Tetragonal La2Y2Sc3AlO12 from first principles

La2Y2Sc3AlO12 was built from LaYAl2O6 (I-42m; itself made from LaAlO3 by substitution) by replacing 75% of the Al by Sc in an ordered pattern.

How was it computed?
We optimised the atoms and lattice with plane-wave PBEsol in Quantum ESPRESSO, keeping the symmetry. For comparison we relaxed it with the machine-learned potential MACE-MPA-0+D3(BJ).

Computing times, on virtual CPUs of a shared server
Method | k-points | One run
PBEsol (Quantum ESPRESSO) | 4×4×3 | 3.3 min on 4 CPUs
MACE-MPA-0+D3(BJ) | n/a | under 1 s on 1 CPU
One run is the wall time to compute the 20-atom cell from scratch, at fixed geometry with those k-points, plus any analysis of its bands, orbitals and charges, which differs between methods.

A machine-learned potential finds that this structure, once disturbed, distorts and gains at least 56 meV per atom.

Where are the atoms?
The crystal is tetragonal (P-4). Its primitive cell in extended XYZ format, in Å:
20
Lattice="0 3.895 3.895 0 3.895 -3.895 -7.9022 0 0" pbc="T T T"
O -5.78 2.574 0.004
O -1.889 6.367 -0.08
O -1.889 1.423 0.08
O -5.78 5.216 -0.004
O -6.073 3.891 2.574
O -2.062 3.975 -1.423
O -6.073 3.899 -2.574
O -2.062 3.815 1.423
O -0.091 1.947 1.947
O -3.941 1.947 -1.947
O -0.01 1.947 -1.947
O -3.86 1.947 1.947
Sc -5.927 1.947 1.947
Sc -1.976 1.947 -1.947
Sc -5.927 1.947 -1.947
Al -1.976 1.947 1.947
Y -0.045 0 0
Y -3.906 3.895 0
La -3.927 0 0
La -0.024 3.895 0

What does the calculation predict?
Property | PBEsol | MACE-MPA-0+D3(BJ)
Band gap (eV) | 3.26 | n/a
Formation energy (eV/atom) | −3.487 | −3.626
Volume per atom (Å³) | 11.99 | 12.19

In PBEsol the gap is direct in this ordered cell; the valence edge is mainly O p; the conduction edge is mainly Y d and La d.

What is known of its stability?
At 0 K, MACE-MPA-0+D3(BJ) finds it unstable, with imaginary vibration at the zone centre (down to 198i cm⁻¹).